Relaxed structures: Sc3C2Sb

In Sc3C2Sb, one Sc atom in 18 (3-fold site) was replaced by Nb, Hf or W. All runs used one cell of 36 atoms, in which the atoms and the lattice relaxed.

Sc3C2Sb (P63/mmc), relaxed in r2SCAN:
{"group": "P6_3/mmc", "cell": {"a": 3.364, "c": 20.341}, "sites": [["C", "4f", "1/3", "2/3", 0.0707], ["Sb", "2b", 0, 0, 0.25], ["Sc", "2a", 0, 0, 0], ["Sc", "4f", "1/3", "2/3", 0.623]]}

Sc3C2Sb (P63/mmc), relaxed in PBEsol:
{"group": "P6_3/mmc", "cell": {"a": 3.329, "c": 20.093}, "sites": [["C", "4f", "1/3", "2/3", 0.0707], ["Sb", "2b", 0, 0, 0.25], ["Sc", "2a", 0, 0, 0], ["Sc", "4f", "1/3", "2/3", 0.6243]]}

Sc3C2Sb (P63/mmc), relaxed in r2SCAN+D3(BJ)-ATM:
{"group": "P6_3/mmc", "cell": {"a": 3.352, "c": 20.231}, "sites": [["C", "4f", "1/3", "2/3", 0.0709], ["Sb", "2b", 0, 0, 0.25], ["Sc", "2a", 0, 0, 0], ["Sc", "4f", "1/3", "2/3", 0.6235]]}

Sc3C2Sb (P63/mmc), relaxed in HSE06:
{"group": "P6_3/mmc", "cell": {"a": 3.356, "c": 20.497}, "sites": [["C", "4f", "1/3", "2/3", 0.0704], ["Sb", "2b", 0, 0, 0.25], ["Sc", "2a", 0, 0, 0], ["Sc", "4f", "1/3", "2/3", 0.6209]]}

Sc3C2Sb (P63/mmc), relaxed in HSEsol:
{"group": "P6_3/mmc", "cell": {"a": 3.331, "c": 20.289}, "sites": [["C", "4f", "1/3", "2/3", 0.5706], ["Sb", "2b", 0, 0, 0.25], ["Sc", "2a", 0, 0, 0], ["Sc", "4f", "1/3", "2/3", 0.1216]]}

Nb substituting for Sc (3-fold site) in Sc3C2Sb (P63/mmc), 1 in 18, relaxed in r2SCAN:
{"group": "P31m", "cell": {"a": 5.834, "c": 20.029}, "sites": [["C", "1a", 0, 0, 0.5704], ["C", "1a", 0, 0, 0.93], ["C", "2b", "1/3", "2/3", 0.5708], ["C", "2b", "1/3", "2/3", 0.9324], ["C", "3c", 0, 0.315, 0.0753], ["C", "3c", 0, 0.3345, 0.4269], ["Nb", "1a", 0, 0, 0.1217], ["Sb", "3c", 0, 0.6469, 0.7513], ["Sb", "3c", 0, 0.6839, 0.2464], ["Sc", "1a", 0, 0, 0.3748], ["Sc", "2b", "1/3", "2/3", 0.1284], ["Sc", "2b", "1/3", "2/3", 0.3742], ["Sc", "3c", 0, 0.3316, 0.8756], ["Sc", "3c", 0, 0.3323, 0.624], ["Sc", "3c", 0, 0.6654, 0.9986], ["Sc", "3c", 0, 0.6663, 0.4991]]}

Nb substituting for Sc (3-fold site) in Sc3C2Sb (P63/mmc), 1 in 18, relaxed in PBEsol:
{"group": "P31m", "cell": {"a": 5.772, "c": 19.826}, "sites": [["C", "1a", 0, 0, 0.57], ["C", "1a", 0, 0, 0.9302], ["C", "2b", "1/3", "2/3", 0.5704], ["C", "2b", "1/3", "2/3", 0.9326], ["C", "3c", 0, 0.3158, 0.075], ["C", "3c", 0, 0.3342, 0.427], ["Nb", "1a", 0, 0, 0.123], ["Sb", "3c", 0, 0.6518, 0.7511], ["Sb", "3c", 0, 0.6777, 0.2467], ["Sc", "1a", 0, 0, 0.3733], ["Sc", "2b", "1/3", "2/3", 0.1288], ["Sc", "2b", "1/3", "2/3", 0.3729], ["Sc", "3c", 0, 0.3319, 0.8755], ["Sc", "3c", 0, 0.3324, 0.6248], ["Sc", "3c", 0, 0.6654, 0.9992], ["Sc", "3c", 0, 0.6664, 0.4988]]}

Nb substituting for Sc (3-fold site) in Sc3C2Sb (P63/mmc), 1 in 18, relaxed in r2SCAN+D3(BJ)-ATM:
{"group": "P31m", "cell": {"a": 5.813, "c": 19.932}, "sites": [["C", "1a", 0, 0, 0.5705], ["C", "1a", 0, 0, 0.9299], ["C", "2b", "1/3", "2/3", 0.5709], ["C", "2b", "1/3", "2/3", 0.9323], ["C", "3c", 0, 0.3153, 0.0753], ["C", "3c", 0, 0.3345, 0.4268], ["Nb", "1a", 0, 0, 0.1221], ["Sb", "3c", 0, 0.6476, 0.7512], ["Sb", "3c", 0, 0.6826, 0.2466], ["Sc", "1a", 0, 0, 0.3743], ["Sc", "2b", "1/3", "2/3", 0.1287], ["Sc", "2b", "1/3", "2/3", 0.3736], ["Sc", "3c", 0, 0.3315, 0.8753], ["Sc", "3c", 0, 0.3322, 0.6244], ["Sc", "3c", 0, 0.6653, 0.9986], ["Sc", "3c", 0, 0.6662, 0.4991]]}

Nb substituting for Sc (3-fold site) in Sc3C2Sb (P63/mmc), 1 in 18, relaxed in HSE06:
{"group": "P31m", "cell": {"a": 5.818, "c": 20.111}, "sites": [["C", "1a", 0, 0, 0.5704], ["C", "1a", 0, 0, 0.9305], ["C", "2b", "1/3", "2/3", 0.5708], ["C", "2b", "1/3", "2/3", 0.9327], ["C", "3c", 0, 0.3145, 0.0751], ["C", "3c", 0, 0.3345, 0.4269], ["Nb", "1a", 0, 0, 0.1207], ["Sb", "3c", 0, 0.6499, 0.7516], ["Sb", "3c", 0, 0.6892, 0.2457], ["Sc", "1a", 0, 0, 0.3768], ["Sc", "2b", "1/3", "2/3", 0.1276], ["Sc", "2b", "1/3", "2/3", 0.3763], ["Sc", "3c", 0, 0.3317, 0.8766], ["Sc", "3c", 0, 0.3325, 0.6219], ["Sc", "3c", 0, 0.6657, 0.9985], ["Sc", "3c", 0, 0.6663, 0.4992]]}

Nb substituting for Sc (3-fold site) in Sc3C2Sb (P63/mmc), 1 in 18, relaxed in HSEsol:
{"group": "P31m", "cell": {"a": 5.777, "c": 19.913}, "sites": [["C", "1a", 0, 0, 0.5704], ["C", "1a", 0, 0, 0.9304], ["C", "2b", "1/3", "2/3", 0.5709], ["C", "2b", "1/3", "2/3", 0.9325], ["C", "3c", 0, 0.315, 0.0752], ["C", "3c", 0, 0.3345, 0.4268], ["Nb", "1a", 0, 0, 0.1215], ["Sb", "3c", 0, 0.6497, 0.7514], ["Sb", "3c", 0, 0.6871, 0.246], ["Sc", "1a", 0, 0, 0.3759], ["Sc", "2b", "1/3", "2/3", 0.1282], ["Sc", "2b", "1/3", "2/3", 0.3753], ["Sc", "3c", 0, 0.3316, 0.8761], ["Sc", "3c", 0, 0.3324, 0.6227], ["Sc", "3c", 0, 0.6655, 0.9986], ["Sc", "3c", 0, 0.6663, 0.4991]]}

Hf substituting for Sc (3-fold site) in Sc3C2Sb (P63/mmc), 1 in 18, relaxed in r2SCAN:
{"group": "P31m", "cell": {"a": 5.843, "c": 20.278}, "sites": [["C", "1a", 0, 0, 0.5701], ["C", "1a", 0, 0, 0.9298], ["C", "2b", "1/3", "2/3", 0.5704], ["C", "2b", "1/3", "2/3", 0.9308], ["C", "3c", 0, 0.3265, 0.073], ["C", "3c", 0, 0.3348, 0.4282], ["Hf", "1a", 0, 0, 0.1224], ["Sb", "3c", 0, 0.6921, 0.2488], ["Sb", "3c", 0, 0.7012, 0.7504], ["Sc", "1a", 0, 0, 0.377], ["Sc", "2b", "1/3", "2/3", 0.1248], ["Sc", "2b", "1/3", "2/3", 0.3759], ["Sc", "3c", 0, 0.3337, 0.8777], ["Sc", "3c", 0, 0.3341, 0.6223], ["Sc", "3c", 0, 0.6652, 0.9993], ["Sc", "3c", 0, 0.6664, 0.4993]]}

Hf substituting for Sc (3-fold site) in Sc3C2Sb (P63/mmc), 1 in 18, relaxed in PBEsol:
{"group": "P31m", "cell": {"a": 5.778, "c": 20.028}, "sites": [["C", "1a", 0, 0, 0.5704], ["C", "1a", 0, 0, 0.9294], ["C", "2b", "1/3", "2/3", 0.5702], ["C", "2b", "1/3", "2/3", 0.9308], ["C", "3c", 0, 0.3269, 0.0728], ["C", "3c", 0, 0.3344, 0.4284], ["Hf", "1a", 0, 0, 0.1237], ["Sb", "3c", 0, 0.6836, 0.249], ["Sb", "3c", 0, 0.6909, 0.7503], ["Sc", "1a", 0, 0, 0.3755], ["Sc", "2b", "1/3", "2/3", 0.1254], ["Sc", "2b", "1/3", "2/3", 0.3746], ["Sc", "3c", 0, 0.334, 0.8764], ["Sc", "3c", 0, 0.3344, 0.624], ["Sc", "3c", 0, 0.6653, 0.9993], ["Sc", "3c", 0, 0.6665, 0.4994]]}

Hf substituting for Sc (3-fold site) in Sc3C2Sb (P63/mmc), 1 in 18, relaxed in r2SCAN+D3(BJ)-ATM:
{"group": "P31m", "cell": {"a": 5.822, "c": 20.173}, "sites": [["C", "1a", 0, 0, 0.5704], ["C", "1a", 0, 0, 0.9295], ["C", "2b", "1/3", "2/3", 0.5705], ["C", "2b", "1/3", "2/3", 0.9306], ["C", "3c", 0, 0.3267, 0.0731], ["C", "3c", 0, 0.3348, 0.4282], ["Hf", "1a", 0, 0, 0.1227], ["Sb", "3c", 0, 0.6901, 0.2489], ["Sb", "3c", 0, 0.6984, 0.7503], ["Sc", "1a", 0, 0, 0.3766], ["Sc", "2b", "1/3", "2/3", 0.125], ["Sc", "2b", "1/3", "2/3", 0.3754], ["Sc", "3c", 0, 0.334, 0.8771], ["Sc", "3c", 0, 0.3343, 0.623], ["Sc", "3c", 0, 0.6653, 0.9992], ["Sc", "3c", 0, 0.6664, 0.4994]]}

Hf substituting for Sc (3-fold site) in Sc3C2Sb (P63/mmc), 1 in 18, relaxed in HSE06:
{"group": "P31m", "cell": {"a": 5.833, "c": 20.349}, "sites": [["C", "1a", 0, 0, 0.5702], ["C", "1a", 0, 0, 0.93], ["C", "2b", "1/3", "2/3", 0.5704], ["C", "2b", "1/3", "2/3", 0.9309], ["C", "3c", 0, 0.3272, 0.0726], ["C", "3c", 0, 0.3347, 0.4284], ["Hf", "1a", 0, 0, 0.1215], ["Sb", "3c", 0, 0.6953, 0.2485], ["Sb", "3c", 0, 0.7044, 0.7506], ["Sc", "1a", 0, 0, 0.3787], ["Sc", "2b", "1/3", "2/3", 0.1236], ["Sc", "2b", "1/3", "2/3", 0.3777], ["Sc", "3c", 0, 0.3336, 0.8785], ["Sc", "3c", 0, 0.3339, 0.6209], ["Sc", "3c", 0, 0.6653, 0.9991], ["Sc", "3c", 0, 0.6665, 0.4995]]}

Hf substituting for Sc (3-fold site) in Sc3C2Sb (P63/mmc), 1 in 18, relaxed in HSEsol:
{"group": "P31m", "cell": {"a": 5.79, "c": 20.169}, "sites": [["C", "1a", 0, 0, 0.5704], ["C", "1a", 0, 0, 0.9297], ["C", "2b", "1/3", "2/3", 0.5705], ["C", "2b", "1/3", "2/3", 0.9307], ["C", "3c", 0, 0.3273, 0.0726], ["C", "3c", 0, 0.3347, 0.4284], ["Hf", "1a", 0, 0, 0.1219], ["Sb", "3c", 0, 0.693, 0.2488], ["Sb", "3c", 0, 0.7021, 0.7504], ["Sc", "1a", 0, 0, 0.3781], ["Sc", "2b", "1/3", "2/3", 0.1241], ["Sc", "2b", "1/3", "2/3", 0.377], ["Sc", "3c", 0, 0.3339, 0.8779], ["Sc", "3c", 0, 0.3342, 0.6217], ["Sc", "3c", 0, 0.6654, 0.999], ["Sc", "3c", 0, 0.6665, 0.4995]]}

W substituting for Sc (3-fold site) in Sc3C2Sb (P63/mmc), 1 in 18, relaxed in r2SCAN:
{"group": "P31m", "cell": {"a": 5.834, "c": 19.901}, "sites": [["C", "1a", 0, 0, 0.5703], ["C", "1a", 0, 0, 0.9309], ["C", "2b", "1/3", "2/3", 0.5706], ["C", "2b", "1/3", "2/3", 0.934], ["C", "3c", 0, 0.3065, 0.0769], ["C", "3c", 0, 0.3344, 0.4256], ["Sb", "3c", 0, 0.6444, 0.7521], ["Sb", "3c", 0, 0.6812, 0.2442], ["Sc", "1a", 0, 0, 0.3737], ["Sc", "2b", "1/3", "2/3", 0.1308], ["Sc", "2b", "1/3", "2/3", 0.3735], ["Sc", "3c", 0, 0.331, 0.8753], ["Sc", "3c", 0, 0.3323, 0.624], ["Sc", "3c", 0, 0.6655, 0.9986], ["Sc", "3c", 0, 0.6663, 0.4988], ["W", "1a", 0, 0, 0.1206]]}

W substituting for Sc (3-fold site) in Sc3C2Sb (P63/mmc), 1 in 18, relaxed in PBEsol:
{"group": "P31m", "cell": {"a": 5.767, "c": 19.724}, "sites": [["C", "1a", 0, 0, 0.5697], ["C", "1a", 0, 0, 0.9313], ["C", "2b", "1/3", "2/3", 0.5701], ["C", "2b", "1/3", "2/3", 0.934], ["C", "3c", 0, 0.3087, 0.0764], ["C", "3c", 0, 0.3344, 0.4257], ["Sb", "3c", 0, 0.6523, 0.7516], ["Sb", "3c", 0, 0.6779, 0.2448], ["Sc", "1a", 0, 0, 0.3724], ["Sc", "2b", "1/3", "2/3", 0.1309], ["Sc", "2b", "1/3", "2/3", 0.3721], ["Sc", "3c", 0, 0.3314, 0.8757], ["Sc", "3c", 0, 0.3324, 0.6247], ["Sc", "3c", 0, 0.6649, 0.9995], ["Sc", "3c", 0, 0.6664, 0.4984], ["W", "1a", 0, 0, 0.1215]]}

W substituting for Sc (3-fold site) in Sc3C2Sb (P63/mmc), 1 in 18, relaxed in r2SCAN+D3(BJ)-ATM:
{"group": "P31m", "cell": {"a": 5.813, "c": 19.801}, "sites": [["C", "1a", 0, 0, 0.5704], ["C", "1a", 0, 0, 0.9308], ["C", "2b", "1/3", "2/3", 0.5707], ["C", "2b", "1/3", "2/3", 0.9339], ["C", "3c", 0, 0.3069, 0.077], ["C", "3c", 0, 0.3345, 0.4255], ["Sb", "3c", 0, 0.6453, 0.7519], ["Sb", "3c", 0, 0.6806, 0.2446], ["Sc", "1a", 0, 0, 0.3733], ["Sc", "2b", "1/3", "2/3", 0.1311], ["Sc", "2b", "1/3", "2/3", 0.3729], ["Sc", "3c", 0, 0.3309, 0.875], ["Sc", "3c", 0, 0.3322, 0.6245], ["Sc", "3c", 0, 0.6653, 0.9987], ["Sc", "3c", 0, 0.6662, 0.4988], ["W", "1a", 0, 0, 0.121]]}

W substituting for Sc (3-fold site) in Sc3C2Sb (P63/mmc), 1 in 18, relaxed in HSE06:
{"group": "P31m", "cell": {"a": 5.82, "c": 19.944}, "sites": [["C", "1a", 0, 0, 0.5704], ["C", "1a", 0, 0, 0.9311], ["C", "2b", "1/3", "2/3", 0.5708], ["C", "2b", "1/3", "2/3", 0.9342], ["C", "3c", 0, 0.3059, 0.0767], ["C", "3c", 0, 0.3343, 0.4257], ["Sb", "3c", 0, 0.6449, 0.7525], ["Sb", "3c", 0, 0.6823, 0.2435], ["Sc", "1a", 0, 0, 0.3753], ["Sc", "2b", "1/3", "2/3", 0.1302], ["Sc", "2b", "1/3", "2/3", 0.3753], ["Sc", "3c", 0, 0.3309, 0.8758], ["Sc", "3c", 0, 0.3325, 0.6226], ["Sc", "3c", 0, 0.6658, 0.9982], ["Sc", "3c", 0, 0.6664, 0.4991], ["W", "1a", 0, 0, 0.12]]}

W substituting for Sc (3-fold site) in Sc3C2Sb (P63/mmc), 1 in 18, relaxed in HSEsol:
{"group": "P31m", "cell": {"a": 5.777, "c": 19.761}, "sites": [["C", "1a", 0, 0, 0.5703], ["C", "1a", 0, 0, 0.9312], ["C", "2b", "1/3", "2/3", 0.5708], ["C", "2b", "1/3", "2/3", 0.9342], ["C", "3c", 0, 0.3068, 0.0768], ["C", "3c", 0, 0.3343, 0.4255], ["Sb", "3c", 0, 0.6457, 0.7522], ["Sb", "3c", 0, 0.6816, 0.2439], ["Sc", "1a", 0, 0, 0.3745], ["Sc", "2b", "1/3", "2/3", 0.1306], ["Sc", "2b", "1/3", "2/3", 0.3744], ["Sc", "3c", 0, 0.3309, 0.8756], ["Sc", "3c", 0, 0.3323, 0.6231], ["Sc", "3c", 0, 0.6655, 0.9986], ["Sc", "3c", 0, 0.6663, 0.4988], ["W", "1a", 0, 0, 0.1207]]}
